Computed properties of NbIrAgAl (P42/mmc)

NbIrAgAl was modelled from NbIrCuAl (F-43m) by rearranging the Al and Nb atoms into a pattern of space group P42/mmc, then replacing Cu by Ag.

Structure relaxed by r2SCAN in the program VASP. Also run on that structure: the hybrid HSE06 (VASP). Relaxed separately: PBEsol (VASP) and the machine-learned potential PET-OMat-S.

Computing times, on virtual CPUs of a shared Intel Xeon server
Method | k-points | One run
r2SCAN (VASP) | 8×8×7 | not given
PBEsol (VASP) | 8×8×7 | not given
SCAN (VASP) | 8×8×7 | not given
OFR2 (VASP) | 8×8×7 | not given
HSE06 (VASP) | 8×8×6 | not given
PET-OMat-S | n/a | under 1 s on 1 CPU
PBEsol+DMFT (w2dynamics) | 8×8×6 | 8 min on 8 CPUs
One run is the wall time to compute the 8-atom cell from scratch, at fixed geometry with those k-points, plus any analysis of its bands, orbitals and charges, which differs between methods. HSE06 (VASP) takes its exact exchange from every second k-point along each axis. DMFT's k-points and times are for primitive cells, which can have fewer atoms, and one run covers its bands and all the iterations of its loop.

A machine-learned potential finds that this structure, once disturbed, distorts and gains at least 38 meV per atom. Optical values are for the mean permittivity over polarisations, from direct transitions, broadened by 0.1 eV or more, and lack excitons, local fields and phonons. They have a k-mesh of their own (12×12×12), which can leave them a few per cent off. Free electrons have Gaussian fillings of 0.2 eV here, and an assumed damping of 0.1 eV. In tests on known metals, the reflectance of orange or red light was typically 5 points off, but up to 30 in coloured ones such as copper and gold. In tests on known crystals, the index and extinction at 193 nm were typically 0.1 off, and at times 0.6. HSE06 tends to make a metal's bands too wide and its moments too large, so a GGA is often nearer to measurement. The density of states is a broadened average over interpolated bands, and can be 20% or more from the value at the Fermi level itself.

Property | Method and value
Formation energy (eV/atom) | r2SCAN gives −0.218, PBEsol gives −0.190, PET-OMat-S gives −0.187
Volume per atom (Å³) | r2SCAN gives 15.92, PBEsol gives 15.67, PET-OMat-S gives 16.26
Reflectance at 589 nm (%) | r2SCAN gives 49.3, PBEsol gives 48.1
Refractive index at 589 nm | r2SCAN gives 3.35, PBEsol gives 3.31
Extinction coefficient at 193 nm | r2SCAN gives 2.37, PBEsol gives 2.52
Bulk modulus (GPa) | PET-OMat-S gives 177
Density of states at E_F (states/eV per atom) | r2SCAN gives 0.48, HSE06 gives 0.26, PBEsol gives 0.57

It has no band gap in r2SCAN, and the states at the Fermi level are mainly Nb d and Ir d. It has none in HSE06 either. Dynamical mean-field theory (PBEsol+DMFT in w2dynamics; U = 3 eV and J = 0.48 eV on Nb d) describes the paramagnet at 600 K. Such results depend on U and J. The paramagnet is a Fermi liquid. It has a mass enhancement of 1.1 and no large unscreened d moment.

At 0 K, PET-OMat-S finds it unstable, with imaginary vibration at the zone centre (down to 78i cm⁻¹).

{"space_group": "P42/mmc (No. 131)", "abc_angstrom": [4.67, 4.67, 5.842], "angles": [90, 90, 90], "sites": [["Al", "2e", 0, 0, 0.25], ["Nb", "2f", 0.5, 0.5, 0.25], ["Ag", "2d", 0.5, 0, 0], ["Ir", "2c", 0, 0.5, 0]]}